Trigonal Hf3Cr3CN5 from first principles

Hf3Cr3CN5 was modelled from Ti3Mo3CN5 (P3m1; itself made from TiN by substitution) by replacing Ti by Hf, then replacing Mo by Cr.

Method
The geometry is from PBE (VASP, 520 eV cutoff) under symmetry constraints. Values from the machine-learned potential PET-OMat-S follow a separate relaxation.

Computing times, on virtual CPUs of a shared server
Method | k-points | One run
PBE (VASP) | 11×11×2 | 5.5 min on 4 CPUs
PET-OMat-S | n/a | under 1 s on 1 CPU
One run is the wall time to compute the 12-atom cell from scratch, at fixed geometry with those k-points, plus any analysis of its bands, orbitals and charges, which differs between methods.

The formation energy's elemental references include diamond-cubic C. The density of states is a broadened average over interpolated bands, and can be 20% or more from the value at the Fermi level itself. The spins were started parallel, and another order may lie lower.

Properties
Method | Formation energy (eV/atom) | Spin moment per atom (μB) | Volume per atom (Å³) | Density of states within 0.4 eV of E_F (states/eV per atom)
PBE | −0.962 | 0.60 | 10.44 | 0.38
PET-OMat-S | −0.991 | n/a | 10.39 | n/a

It has no band gap in PBE, and the states at the Fermi level are mainly Cr d.

Stability
At 0 K, PET-OMat-S finds a vibration that is very soft or unstable.

Structure
The crystal is trigonal (P3m1). Its primitive cell in fractional coordinates:
a, b, c = 3.131, 3.131, 14.763 Å; α, β, γ = 90°, 90°, 120°
C 0.6667 0.3333 0.0949
N 0 0 0.2547
N 0.3333 0.6667 0.4074
N 0.6667 0.3333 0.5825
N 0 0 0.7599
N 0.3333 0.6667 0.9113
Hf 0 0 0.0032
Hf 0 0 0.4908
Hf 0.3333 0.6667 0.6737
Cr 0.3333 0.6667 0.1624
Cr 0.6667 0.3333 0.3221
Cr 0.6667 0.3333 0.8371